Relaxed structures: YRu2Ge2

In YRu2Ge2, one Ge atom in 10 was replaced by Si, As or Sb. All runs used one cell of 25 atoms, in which the atoms and the lattice relaxed.

YRu2Ge2 (I4/mmm), relaxed in r2SCAN+SOC:
{"group": "I4/mmm", "cell": {"a": 4.241, "c": 9.807}, "sites": [["Ge", "4e", 0, 0, 0.3689], ["Ru", "4d", 0, 0.5, 0.25], ["Y", "2a", 0, 0, 0]]}

Si substituting for Ge in YRu2Ge2 (I4/mmm), 1 in 10, relaxed in r2SCAN:
{"group": "I4", "cell": {"a": 9.468, "c": 9.775}, "sites": [["Ge", "2a", 0, 0, 0.7764], ["Ge", "8c", 0.0997, 0.7009, 0.5306], ["Ge", "8c", 0.0999, 0.7002, 0.2678], ["Ru", "4b", 0, 0.5, 0.149], ["Ru", "8c", 0.099, 0.1981, 0.147], ["Ru", "8c", 0.0995, 0.1989, 0.6511], ["Si", "2a", 0, 0, 0.0396], ["Y", "2a", 0, 0, 0.3979], ["Y", "8c", 0.0998, 0.7014, 0.9006]]}

Si substituting for Ge in YRu2Ge2 (I4/mmm), 1 in 10, relaxed in PBEsol:
{"group": "I4", "cell": {"a": 9.385, "c": 9.766}, "sites": [["Ge", "2a", 0, 0, 0.7788], ["Ge", "8c", 0.0996, 0.701, 0.5287], ["Ge", "8c", 0.0999, 0.7003, 0.2695], ["Ru", "4b", 0, 0.5, 0.149], ["Ru", "8c", 0.0991, 0.1983, 0.1469], ["Ru", "8c", 0.0994, 0.1987, 0.6512], ["Si", "2a", 0, 0, 0.0376], ["Y", "2a", 0, 0, 0.3979], ["Y", "8c", 0.0999, 0.7012, 0.9005]]}

As substituting for Ge in YRu2Ge2 (I4/mmm), 1 in 10, relaxed in r2SCAN:
{"group": "I4", "cell": {"a": 9.468, "c": 9.826}, "sites": [["As", "2a", 0, 0, 0.0308], ["Ge", "2a", 0, 0, 0.7672], ["Ge", "8c", 0.0994, 0.7004, 0.2698], ["Ge", "8c", 0.0995, 0.7003, 0.5311], ["Ru", "4b", 0, 0.5, 0.1502], ["Ru", "8c", 0.0994, 0.1986, 0.1483], ["Ru", "8c", 0.1008, 0.2004, 0.6512], ["Y", "2a", 0, 0, 0.4028], ["Y", "8c", 0.1002, 0.6991, 0.8993]]}

As substituting for Ge in YRu2Ge2 (I4/mmm), 1 in 10, relaxed in PBEsol:
{"group": "I4", "cell": {"a": 9.393, "c": 9.798}, "sites": [["As", "2a", 0, 0, 0.0296], ["Ge", "2a", 0, 0, 0.7693], ["Ge", "8c", 0.0993, 0.7006, 0.2713], ["Ge", "8c", 0.0993, 0.7004, 0.5295], ["Ru", "4b", 0, 0.5, 0.1502], ["Ru", "8c", 0.0995, 0.1987, 0.148], ["Ru", "8c", 0.1008, 0.2004, 0.6513], ["Y", "2a", 0, 0, 0.4023], ["Y", "8c", 0.1002, 0.6991, 0.8994]]}

Sb substituting for Ge in YRu2Ge2 (I4/mmm), 1 in 10, relaxed in r2SCAN:
{"group": "I4", "cell": {"a": 9.527, "c": 9.897}, "sites": [["Ge", "2a", 0, 0, 0.7532], ["Ge", "8c", 0.1001, 0.6986, 0.532], ["Ge", "8c", 0.1009, 0.6985, 0.2712], ["Ru", "4b", 0, 0.5, 0.1514], ["Ru", "8c", 0.1012, 0.2019, 0.6476], ["Ru", "8c", 0.1018, 0.2038, 0.1562], ["Sb", "2a", 0, 0, 0.0231], ["Y", "2a", 0, 0, 0.4011], ["Y", "8c", 0.1013, 0.6943, 0.898]]}

Sb substituting for Ge in YRu2Ge2 (I4/mmm), 1 in 10, relaxed in PBEsol:
{"group": "I4", "cell": {"a": 9.449, "c": 9.874}, "sites": [["Ge", "2a", 0, 0, 0.7542], ["Ge", "8c", 0.1002, 0.6985, 0.5303], ["Ge", "8c", 0.1008, 0.6985, 0.2729], ["Ru", "4b", 0, 0.5, 0.1513], ["Ru", "8c", 0.1013, 0.2022, 0.6475], ["Ru", "8c", 0.1017, 0.2037, 0.1563], ["Sb", "2a", 0, 0, 0.0216], ["Y", "2a", 0, 0, 0.4011], ["Y", "8c", 0.1011, 0.6946, 0.8983]]}

Sb substituting for Ge in YRu2Ge2 (I4/mmm), 1 in 10, relaxed in r2SCAN+SOC:
{"group": "I4", "cell": {"a": 9.524, "c": 9.904}, "sites": [["Ge", "2a", 0, 0, 0.7533], ["Ge", "8c", 0.1001, 0.6986, 0.5318], ["Ge", "8c", 0.1009, 0.6985, 0.2713], ["Ru", "4b", 0, 0.5, 0.1514], ["Ru", "8c", 0.1012, 0.2019, 0.6476], ["Ru", "8c", 0.1018, 0.2038, 0.1562], ["Sb", "2a", 0, 0, 0.023], ["Y", "2a", 0, 0, 0.4011], ["Y", "8c", 0.1013, 0.6943, 0.898]]}
